Relaxed structures: In2Ga2As3Sb

In In2Ga2As3Sb, every As atom was replaced by N or P. Each began in the structure of In2Ga2As3Sb, and the atoms and the lattice relaxed within its symmetry.

In2Ga2N3Sb (Pm), relaxed in PBEsol (VASP):
{"group": "Pm", "cell": {"a": 4.953, "b": 3.331, "c": 7.966, "beta": 92.01}, "sites": [["Ga", "1a", 0.7048, 0, 0.8191], ["Ga", "1b", 0.2325, 0.5, 0.9908], ["In", "1a", 0.7333, 0, 0.1893], ["In", "1b", 0.4157, 0.5, 0.4889], ["N", "1a", 0.0096, 0, 0.983], ["N", "1b", 0.4624, 0.5, 0.1976], ["N", "1b", 0.4997, 0.5, 0.8114], ["Sb", "1a", 0.942, 0, 0.5198]]}

In2Ga2P3Sb (Pm), held on the lattice of In2Ga2As3Sb, relaxed in PBEsol (VASP):
{"group": "Pm", "cell": {"a": 5.958, "b": 4.218, "c": 8.519, "beta": 90.09}, "sites": [["Ga", "1a", 0.7422, 0, 0.7779], ["Ga", "1b", 0.2443, 0.5, 0.9924], ["In", "1a", 0.7366, 0, 0.2224], ["In", "1b", 0.2867, 0.5, 0.507], ["P", "1a", 0.0157, 0, 0.9879], ["P", "1b", 0.4808, 0.5, 0.2275], ["P", "1b", 0.515, 0.5, 0.7743], ["Sb", "1a", 0.9787, 0, 0.5106]]}
